ZrSnPtSe4S2 (Cm)

This crystal was built from ZrSnPtS6 (Cm; itself made from SnS2 by substitution) by replacing 66.7% of the S by Se in an ordered pattern.

Structure relaxed by r2SCAN+rVV10 in the program VASP. Also run on that structure: the hybrid HSE06 (VASP). Relaxed separately: rev-vdW-DF2 (VASP).

Computing times, on virtual CPUs of a shared Intel Xeon server
Method | k-points | One run
r2SCAN+rVV10 (VASP) | 8×5×8 | 3.2 min on 8 CPUs
rev-vdW-DF2 (VASP) | 8×5×8 | 2.8 min on 8 CPUs
LAK (VASP) | 8×5×8 | 9.2 min on 4 CPUs
MS1 (VASP) | 8×5×8 | 7.7 min on 2 CPUs
r2SCANh (VASP) | 4×3×4 | 5.4 min on 16 CPUs
HSE06 (VASP) | 4×3×4 | 7.9 min on 16 CPUs
One run is the wall time to compute the 9-atom cell from scratch, at fixed geometry with those k-points, plus any analysis of its bands, orbitals and charges, which differs between methods.

Spin-orbit coupling is left out of the properties listed below, though the crystal holds Pt. The formation energy's elemental references include the S8 molecule.

The crystal is monoclinic (Cm). Its primitive cell in extended XYZ format, in Å:
9
Lattice="0 3.7371 0 0.078 0 6.1241 9.344 -1.8685 0.125" pbc="T T T"
Se 8.439 0 1.726
Se 5.25 1.869 1.621
Se 4.234 0 4.589
Se 0.913 1.869 4.76
S 7.426 1.869 4.676
S 1.85 0 1.391
Zr 6.561 0 6.136
Sn 3.123 1.869 0.069
Pt 9.236 1.869 0.153

Zr has 2 S at 2.52 and 4 Se at 2.60 to 2.79 Å; Sn has 2 S at 2.62 and 4 Se at 2.63 to 2.70 Å; Pt has 2 S at 2.39 to 2.48 and 4 Se at 2.51 to 2.57 Å.

Property | Method and value
Band gap (eV) | r2SCAN+rVV10 gives 0.92, HSE06 gives 1.42, rev-vdW-DF2 gives 0.60
Formation energy (eV/atom) | r2SCAN+rVV10 gives −0.842, rev-vdW-DF2 gives −0.735
Volume per atom (Å³) | r2SCAN+rVV10 gives 23.76, rev-vdW-DF2 gives 23.39
Harmonic-mean electron mass (m_e) | r2SCAN+rVV10 gives 0.787, rev-vdW-DF2 gives 0.716
Harmonic-mean hole mass (m_e) | r2SCAN+rVV10 gives 0.57, rev-vdW-DF2 gives 0.88

In r2SCAN+rVV10 the gap is indirect; the valence edge is mainly Se p; the conduction edge is mainly Pt d and Se p.